Relaxed structures: Au2CuSn3

In Au2CuSn3, one Cu atom in 4 was replaced by Mn, Pd or Pt. All runs used one cell of 24 atoms, in which the atoms and the lattice relaxed.

Au2CuSn3 (P21/m), relaxed in PBEsol:
{"group": "P2_1/m", "cell": {"a": 4.221, "b": 5.42, "c": 11.332, "beta": 100.73}, "sites": [["Au", "4f", 0.163, 0.0002, 0.3265], ["Cu", "2b", 0.5, 0, 0], ["Sn", "2e", 0.0482, 0.25, 0.0963], ["Sn", "2e", 0.2765, 0.75, 0.5529], ["Sn", "2e", 0.3977, 0.25, 0.7947]]}

Au2CuSn3 (P21/m), relaxed in r2SCAN:
{"group": "P2_1/m", "cell": {"a": 4.249, "b": 5.461, "c": 11.383, "beta": 100.75}, "sites": [["Au", "4f", 0.1636, 0.5001, 0.3267], ["Cu", "2b", 0.5, 0, 0], ["Sn", "2e", 0.0479, 0.75, 0.0962], ["Sn", "2e", 0.2767, 0.25, 0.5532], ["Sn", "2e", 0.3968, 0.75, 0.7945]]}

Mn substituting for Cu in Au2CuSn3 (P21/m), 1 in 4, spin-polarized, relaxed in PBEsol:
{"group": "P-1", "cell": {"a": 6.875, "b": 6.875, "c": 11.302, "alpha": 96.36, "beta": 96.65, "gamma": 104.44}, "sites": [["Au", "2i", 0.0831, 0.5818, 0.3221], ["Au", "2i", 0.1659, 0.1676, 0.6694], ["Au", "2i", 0.3334, 0.332, 0.3329], ["Au", "2i", 0.4215, 0.9222, 0.6789], ["Cu", "1a", 0, 0, 0], ["Cu", "2i", 0.2453, 0.7561, 0.003], ["Mn", "1e", 0.5, 0.5, 0], ["Sn", "2i", 0.0704, 0.8251, 0.7941], ["Sn", "2i", 0.1054, 0.3561, 0.904], ["Sn", "2i", 0.2403, 0.9828, 0.4481], ["Sn", "2i", 0.2587, 0.519, 0.5542], ["Sn", "2i", 0.4033, 0.153, 0.0957], ["Sn", "2i", 0.43, 0.6725, 0.2054]]}

Mn substituting for Cu in Au2CuSn3 (P21/m), 1 in 4, spin-polarized, relaxed in r2SCAN (doubtful):
{"group": "P-1", "cell": {"a": 6.951, "b": 6.951, "c": 11.363, "alpha": 96.42, "beta": 96.74, "gamma": 104.26}, "sites": [["Au", "2i", 0.0826, 0.5815, 0.3265], ["Au", "2i", 0.1674, 0.169, 0.6709], ["Au", "2i", 0.3338, 0.3327, 0.3305], ["Au", "2i", 0.418, 0.9188, 0.6738], ["Cu", "1a", 0, 0, 0], ["Cu", "2i", 0.2467, 0.7537, 0.0005], ["Mn", "1e", 0.5, 0.5, 0], ["Sn", "2i", 0.0708, 0.8243, 0.7926], ["Sn", "2i", 0.0945, 0.3539, 0.9023], ["Sn", "2i", 0.2381, 0.9849, 0.4464], ["Sn", "2i", 0.2607, 0.5171, 0.5547], ["Sn", "2i", 0.402, 0.1428, 0.0975], ["Sn", "2i", 0.4237, 0.6823, 0.21]]}

Pd substituting for Cu in Au2CuSn3 (P21/m), 1 in 4, relaxed in PBEsol:
{"group": "P-1", "cell": {"a": 6.888, "b": 6.89, "c": 11.314, "alpha": 96.47, "beta": 96.6, "gamma": 104.46}, "sites": [["Au", "2i", 0.0796, 0.5793, 0.326], ["Au", "2i", 0.168, 0.1684, 0.6721], ["Au", "2i", 0.3322, 0.3316, 0.3277], ["Au", "2i", 0.4166, 0.9164, 0.6744], ["Cu", "1a", 0, 0, 0], ["Cu", "2i", 0.244, 0.7566, 0.0007], ["Pd", "1e", 0.5, 0.5, 0], ["Sn", "2i", 0.0707, 0.826, 0.7941], ["Sn", "2i", 0.1004, 0.3536, 0.903], ["Sn", "2i", 0.2378, 0.9846, 0.4469], ["Sn", "2i", 0.2633, 0.5137, 0.5532], ["Sn", "2i", 0.4016, 0.1488, 0.0969], ["Sn", "2i", 0.4248, 0.6794, 0.2072]]}

Pd substituting for Cu in Au2CuSn3 (P21/m), 1 in 4, relaxed in r2SCAN:
{"group": "P-1", "cell": {"a": 6.938, "b": 6.941, "c": 11.366, "alpha": 96.46, "beta": 96.59, "gamma": 104.58}, "sites": [["Au", "2i", 0.0797, 0.5793, 0.3261], ["Au", "2i", 0.1681, 0.1684, 0.6717], ["Au", "2i", 0.3324, 0.3319, 0.3279], ["Au", "2i", 0.4166, 0.9164, 0.6743], ["Cu", "1a", 0, 0, 0], ["Cu", "2i", 0.2435, 0.7571, 0.0007], ["Pd", "1e", 0.5, 0.5, 0], ["Sn", "2i", 0.0704, 0.8261, 0.7938], ["Sn", "2i", 0.1005, 0.3541, 0.903], ["Sn", "2i", 0.2378, 0.9845, 0.4466], ["Sn", "2i", 0.2633, 0.5139, 0.5535], ["Sn", "2i", 0.4022, 0.1487, 0.0969], ["Sn", "2i", 0.4248, 0.6795, 0.2072]]}

Pt substituting for Cu in Au2CuSn3 (P21/m), 1 in 4, relaxed in PBEsol:
{"group": "P-1", "cell": {"a": 6.881, "b": 6.883, "c": 11.341, "alpha": 96.45, "beta": 96.55, "gamma": 104.41}, "sites": [["Au", "2i", 0.0784, 0.5774, 0.3253], ["Au", "2i", 0.1664, 0.1673, 0.6712], ["Au", "2i", 0.3314, 0.3299, 0.3291], ["Au", "2i", 0.4158, 0.9159, 0.6756], ["Cu", "1a", 0, 0, 0], ["Cu", "2i", 0.244, 0.7569, 0.0011], ["Pt", "1e", 0.5, 0.5, 0], ["Sn", "2i", 0.0701, 0.8269, 0.7948], ["Sn", "2i", 0.1003, 0.353, 0.9023], ["Sn", "2i", 0.2386, 0.9828, 0.4476], ["Sn", "2i", 0.2631, 0.5136, 0.5532], ["Sn", "2i", 0.4009, 0.1488, 0.0974], ["Sn", "2i", 0.4272, 0.6771, 0.2086]]}

Pt substituting for Cu in Au2CuSn3 (P21/m), 1 in 4, relaxed in r2SCAN:
{"group": "P-1", "cell": {"a": 6.929, "b": 6.933, "c": 11.392, "alpha": 96.43, "beta": 96.55, "gamma": 104.5}, "sites": [["Au", "2i", 0.0786, 0.5772, 0.3251], ["Au", "2i", 0.1663, 0.1674, 0.6706], ["Au", "2i", 0.3318, 0.3301, 0.3298], ["Au", "2i", 0.4159, 0.9161, 0.6761], ["Cu", "1a", 0, 0, 0], ["Cu", "2i", 0.2429, 0.7579, 0.0012], ["Pt", "1e", 0.5, 0.5, 0], ["Sn", "2i", 0.0695, 0.8273, 0.7944], ["Sn", "2i", 0.1011, 0.3538, 0.9025], ["Sn", "2i", 0.2387, 0.9824, 0.4476], ["Sn", "2i", 0.2629, 0.5141, 0.5536], ["Sn", "2i", 0.4017, 0.1494, 0.0971], ["Sn", "2i", 0.4279, 0.6763, 0.2085]]}
